Orthorhombic CoPb3S4 from first principles

CoPb3S4 was modelled from SnGe3Te4 (Cmmm; itself made from GeTe by substitution) by replacing Te by S, then replacing Ge by Pb, then replacing Sn by Co.

The geometry is from PBEsol (VASP, 450 eV cutoff) under symmetry constraints. Single-point runs followed with r2SCAN (VASP). Values from the machine-learned potential SevenNet-0 follow a separate relaxation.

Computing times, on virtual CPUs of a shared server
Method | k-points | One run
PBEsol (VASP) | 6×6×10 | 3.9 min on 4 CPUs
r2SCAN (VASP) | 6×6×10 | 9.5 min on 6 CPUs
SevenNet-0 | n/a | under 1 s on 1 CPU
One run is the wall time to compute the 8-atom cell from scratch, at fixed geometry with those k-points, plus any analysis of its bands, orbitals and charges, which differs between methods.

A machine-learned potential finds that this structure, once disturbed, distorts and gains at least 63 meV per atom. The density of states is a broadened average over interpolated bands, and can be 20% or more from the value at the Fermi level itself. The formation energy's elemental references include the S8 molecule. Bulk CoPb3S4 was computed with parallel spins. At its relaxed geometry under PBEsol, one antiparallel start ends about 25 meV per magnetic atom lower, so the moment, gap and stability given are not the ground state's.

Property | PBEsol | SevenNet-0 | r2SCAN
Formation energy (eV/atom) | −0.279 | −0.285 | n/a
Spin moment per atom (μB) | 0.34 | n/a | 0.37
Volume per atom (Å³) | 22.05 | 23.50 | n/a
Bulk modulus (GPa) | n/a | 48 | n/a
Density of states at E_F (states/eV per atom) | 0.54 | n/a | 0.18

It has no band gap in PBEsol, and the states at the Fermi level are mainly Co d.

At 0 K, SevenNet-0 finds it unstable, with imaginary vibration at the zone centre (down to 130i cm⁻¹).

The crystal is orthorhombic, Cmmm (No. 65), with a = 7.928 Å, b = 11.153 Å, c = 3.990 Å. Its sites are Pb 4e (1/4, 1/4, 0), 2d (0, 0, 1/2); Co 2c (0, 1/2, 1/2); S 4g (0.291, 0, 0), 4j (0, 0.2800, 1/2).